Relaxed structures: Hf2TiCN2

In Hf2TiCN2, every Ti atom was replaced by Cr or Zr. Each began in the structure of Hf2TiCN2, and the atoms and the lattice relaxed within its symmetry.

Hf2TiCN2 (I4/mmm), relaxed in PBEsol (VASP):
{"group": "I4/mmm", "cell": {"a": 3.124, "c": 13.532}, "sites": [["C", "2b", 0, 0, 0.5], ["Hf", "4e", 0, 0, 0.3391], ["N", "4e", 0, 0, 0.1671], ["Ti", "2a", 0, 0, 0]]}

Hf2TiCN2 (I4/mmm), relaxed in PBE (CP2K):
{"group": "I4/mmm", "cell": {"a": 3.139, "c": 13.677}, "sites": [["C", "2b", 0, 0, 0.5], ["Hf", "4e", 0, 0, 0.3406], ["N", "4e", 0, 0, 0.1682], ["Ti", "2a", 0, 0, 0]]}

Hf2ZrCN2 (I4/mmm), relaxed in PBE (CP2K):
{"group": "I4/mmm", "cell": {"a": 3.23, "c": 13.824}, "sites": [["C", "2b", 0, 0, 0.5], ["Hf", "4e", 0, 0, 0.3373], ["N", "4e", 0, 0, 0.1717], ["Zr", "2a", 0, 0, 0]]}

Hf2CrCN2 (I4/mmm), held on the lattice of Hf2TiCN2, spin-polarized, relaxed in PBEsol (VASP):
{"group": "I4/mmm", "cell": {"a": 3.124, "c": 13.532}, "sites": [["C", "2b", 0, 0, 0.5], ["Cr", "2a", 0, 0, 0], ["Hf", "4e", 0, 0, 0.3426], ["N", "4e", 0, 0, 0.1646]]}
